Crystal record: Fe5Si (C2/m)

The starting structure is a calculated one from the Alexandria database (agm003197344).

How was it computed?
r2SCAN: meta-GGA DFT (VASP), gave the structure
PBEsol: plane-wave DFT (GPAW), relaxed for itself
OFR2: meta-GGA DFT (VASP), relaxed for itself
optB86b-vdW: plane-wave DFT (VASP), at the r2SCAN geometry

Computing times, on virtual CPUs of a shared Intel Xeon server
Method | k-points | One run
r2SCAN (VASP) | 14×14×7 | not given
r2SCAN (GPAW) | 14×14×7 | 14 min on 8 CPUs
PBEsol (GPAW) | 14×14×7 | 5.2 min on 8 CPUs
optB86b-vdW (VASP) | 14×14×7 | not given
r2SCAN+rVV10 (VASP) | 14×14×7 | not given
OFR2 (VASP) | 14×14×7 | not given
r2SCAN+SOC (VASP) | 14×14×7 | not given
One run is the wall time to compute the 6-atom cell from scratch, at fixed geometry with those k-points, plus any analysis of its bands, orbitals and charges, which differs between methods.

r2SCAN tends to overstate a metal's moments. OFR2 is an orbital-free form of r2SCAN, made for metals, which takes the density's Laplacian in place of the kinetic energy density. The density of states is a broadened average over interpolated bands, and can be 20% or more from the value at the Fermi level itself. The spins were started parallel.

What does the calculation predict?
Formation energy (eV/atom): r2SCAN gives −0.124, PBEsol gives −0.199, OFR2 gives −0.157
Spin moment per atom (μB): r2SCAN gives 2.07, PBEsol gives 1.61, OFR2 gives 1.71, optB86b-vdW gives 1.72
Volume per atom (Å³): r2SCAN gives 11.52, PBEsol gives 10.91, OFR2 gives 10.89
Density of states at E_F (states/eV per atom): r2SCAN gives 0.53, PBEsol gives 0.80, OFR2 gives 0.68, optB86b-vdW gives 0.84

It has no band gap in r2SCAN, and the states at the Fermi level are mainly Fe d.

Where are the atoms?
The crystal is monoclinic, C2/m (No. 12), with a = 8.654 Å, b = 2.938 Å, c = 5.732 Å, β = 108.5°. Its sites are Si 2c (0, 0, 1/2); Fe 2a (0, 0, 0), 4i (0.335, 0, 0.168), 4i (0.328, 0, 0.666).